Magnetic moments of Co22TlC6 (Fm-3m)

The starting structure is that of Co22InB6 (Fm-3m), with B replaced by C, and In replaced by Tl.

VASP relaxed the atoms and the lattice in PBE, with PBE PAW potentials (C, Co, Tl_d), a 520 eV cutoff, Gaussian smearing of 0.1 eV and 5×5×5 k-points along the computed cell's own vectors. The spins are collinear and spin–orbit coupling is left out, so no moment has an orbital part. An atom's moment is the part within a sphere round it, so the atoms' moments needn't add up to the cell's. In a test, such moments on V to Ni lay typically 0.2 to 0.4 μB from measured ordered moments.

Computing times, on virtual CPUs of a shared Intel Xeon server
Method | k-points | Work | Runs | Total CPU time
PBE (VASP) | 5×5×5 | 1 cell of 29 atoms, relaxed | 2 | 66 min
A total includes any relaxation, mostly from another method's geometry, and further runs for band edges, spin states, other properties or references, whose cells and meshes can differ.

The PBE formation energy is against the pure elements, each relaxed by the same method, and has no fitted corrections. In a test on known compounds, such values lay typically 0.05 eV per atom from measured enthalpies, and over 0.18 in one case of ten.

The crystal is cubic (Fm-3m). Its 29-atom cell in POSCAR format:
Co22TlC6
1.0
0 5.214 5.214
5.214 0 5.214
5.214 5.214 0
C Co Tl
6 22 1
Direct
0.7184 0.7184 0.2816
0.2816 0.7184 0.2816
0.7184 0.2816 0.2816
0.2816 0.2816 0.7184
0.7184 0.2816 0.7184
0.2816 0.7184 0.7184
0.75 0.75 0.75
0.25 0.25 0.25
0.6162 0.6162 0.1513
0.6162 0.1513 0.6162
0.1513 0.6162 0.6162
0.6162 0.6162 0.6162
0.3838 0.3838 0.8487
0.3838 0.8487 0.3838
0.8487 0.3838 0.3838
0.3838 0.3838 0.3838
0 0 0.3453
0.6547 0 0.3453
0 0.6547 0.3453
0.6547 0.3453 0
0 0.3453 0
0 0.3453 0.6547
0.3453 0.6547 0
0.3453 0 0.6547
0.3453 0 0
0 0 0.6547
0 0.6547 0
0.6547 0 0
0 0 0

Spin moments in μB, in the same order of atoms:
PBE: −0.03 −0.03 −0.03 −0.03 −0.03 −0.03 2.04 2.04 0.78 0.78 0.78 0.78 0.78 0.78 0.78 0.78 1.32 1.32 1.32 1.32 1.32 1.32 1.32 1.32 1.32 1.32 1.32 1.32 −0.06

Net spin moment of the 29-atom cell: PBE gives 25.59 μB
Formation energy: PBE gives 0.240 eV/atom
Volume: PBE gives 9.78 Å³ per atom

In PBE the state given has parallel spins, and no gap or one of under 0.1 eV. Its spins started with sizes of 2.5 μB on Co. The crystal was relaxed from a start with parallel spins. No other order was tried, so the true one is left open. The relaxation kept the symmetry of the atoms and their starting spins. Any distortions of under 0.02 Å were then averaged out.

As the formation energy is positive, the crystal is unstable against its elements in this method.